Crystal record: HfZrWSe6 (P3m1)

HfZrWSe6 was modelled from HfZrTiSe6 (P3m1; itself made from HfSe2 by substitution) by replacing Ti by W.

We optimised the atoms and lattice with plane-wave rev-vdW-DF2 in VASP, keeping the symmetry.

Computing times, on virtual CPUs of a shared server
Method | k-points | One run
rev-vdW-DF2 (VASP) | 10×10×2 | not given
rSCAN (GPAW) | 10×10×2 | 24 min on 8 CPUs
HSE06 (VASP) | 5×5×1 | not given
One run is the wall time to compute the 9-atom cell from scratch, at fixed geometry with those k-points, plus any analysis of its bands, orbitals and charges, which differs between methods.

A machine-learned potential finds that this structure, once disturbed, distorts and gains at least 55 meV per atom. The density of states is a broadened average over interpolated bands, and can be 20% or more from the value at the Fermi level itself.

data_HfZrWSe6
_symmetry_space_group_name_H-M 'P3m1'
_symmetry_Int_Tables_number 156
_cell_length_a 3.621
_cell_length_b 3.621
_cell_length_c 18.372
_cell_angle_alpha 90
_cell_angle_beta 90
_cell_angle_gamma 120
loop_
_atom_site_label
_atom_site_fract_x
_atom_site_fract_y
_atom_site_fract_z
W1 0 0 0.3331
Se1 0.6667 0.3333 0.7525
Se2 0.3333 0.6667 0.9126
Se3 0.6667 0.3333 0.4171
Se4 0.3333 0.6667 0.5748
Se5 0.6667 0.3333 0.0938
Se6 0.3333 0.6667 0.2491
Zr1 0 0 0.0029
Hf1 0 0 0.664

Method | Formation energy (eV/atom) | Volume per atom (Å³) | Density of states at E_F (states/eV per atom)
rev-vdW-DF2 | −0.946 | 23.18 | 0.27

It has no band gap in rev-vdW-DF2, and the states at the Fermi level are mainly W d and Se p.